Crystal record: Ag12In2GaSn (I4/mmm)

Ag12In2GaSn was derived from Ag6InSn (P4/mmm; itself made from Ag3In by substitution) by replacing 50% of the Sn by Ga in an ordered pattern.

Method
The geometry is from PBEsol (Quantum ESPRESSO, 60 Ry cutoff) under symmetry constraints. Values from the machine-learned potential MACE-MPA-0 follow a separate relaxation.

Computing times, on virtual CPUs of a shared server
Method | k-points | One run
PBEsol (Quantum ESPRESSO) | 6×6×6 | 5.1 min on 16 CPUs
rSCAN (VASP) | 6×6×6 | not given
MACE-MPA-0 | n/a | under 1 s on 1 CPU
One run is the wall time to compute the 16-atom cell from scratch, at fixed geometry with those k-points, plus any analysis of its bands, orbitals and charges, which differs between methods.

The density of states is a broadened average over interpolated bands, and can be 20% or more from the value at the Fermi level itself.

Properties
Method | Formation energy (eV/atom) | Volume per atom (Å³) | Bulk modulus (GPa) | Density of states within 0.4 eV of E_F (states/eV per atom)
PBEsol | −0.042 | 17.33 | n/a | 0.30
MACE-MPA-0 | −0.027 | 18.80 | 69 | n/a

It has no band gap in PBEsol.

Stability
At 0 K, MACE-MPA-0 finds no imaginary vibration in a supercell of 64 atoms. Its PBEsol energy of mixing from Ag6InSn and Ag6InGa in the P4/mmm structure is +4 meV/atom.

Structure
The crystal is tetragonal (I4/mmm). Its primitive cell in POSCAR format:
Ag12In2GaSn
1.0
0 -4.113 4.113
0 4.113 4.113
-8.1946 0 -4.113
Ag In Ga Sn
12 2 1 1
Direct
0.1226 0.1226 0.753
0.6304 0.6304 0.753
0.5 0 0
0 0.5 0
0.1226 0.6304 0.753
0.6304 0.1226 0.753
0.8774 0.8774 0.247
0.3696 0.3696 0.247
0.75 0.25 0.5
0.25 0.75 0.5
0.8774 0.3696 0.247
0.3696 0.8774 0.247
0.2517 0.2517 0.5034
0.7483 0.7483 0.4966
0 0 0
0.5 0.5 0